Tetragonal TiWRu2 from first principles

The starting structure is that of TaRu (P4/mmm), with Ta replaced by equal parts of Ti and W in one ordered arrangement.

We optimised the atoms and lattice with plane-wave PBEsol, keeping the symmetry. For comparison we relaxed it with the machine-learned potential PET-OMat-S.

Computing times, on virtual CPUs of a shared Intel Xeon (Granite Rapids) server
Method | k-points | One run
PBEsol | 12×12×5 | 33 s on 1 CPU
r2SCAN | 12×12×5 | 44 s on 1 CPU
PET-OMat-S | n/a | under 1 s on 1 CPU
One run is the wall time to compute the 4-atom cell from scratch, at fixed geometry with those k-points, plus any analysis of its bands, orbitals and charges, which differs between methods.

A machine-learned potential finds that this structure, once disturbed, distorts and gains at least 15 meV per atom. The density of states is a broadened average over interpolated bands, and can be 20% or more from the value at the Fermi level itself. PBEsol: This metal's phonons change too much with the k-mesh or smearing to give. The Fermi velocity is from interpolated bands, which at times puts it 10 to 20% too low.

data_TiWRu2
_symmetry_space_group_name_H-M 'P4/mmm'
_symmetry_Int_Tables_number 123
_cell_length_a 2.957
_cell_length_b 2.957
_cell_length_c 6.547
_cell_angle_alpha 90
_cell_angle_beta 90
_cell_angle_gamma 90
loop_
_atom_site_label
_atom_site_fract_x
_atom_site_fract_y
_atom_site_fract_z
Ti1 0.5 0.5 0.5
Ru1 0 0 0.2667
W1 0.5 0.5 0

Property | PBEsol | PET-OMat-S
Formation energy (eV/atom) | −0.268 | −0.270
Volume per atom (Å³) | 14.32 | 14.78
Bulk modulus (GPa) | n/a | 250
Density of states at E_F (states/eV per atom) | 0.72 | n/a
Mean Fermi velocity (10⁵ m/s) | 4.4 | n/a

It has no band gap in PBEsol, and the states at the Fermi level are mainly Ru d and W d.

At 0 K, PBEsol finds no imaginary vibration at the zone centre.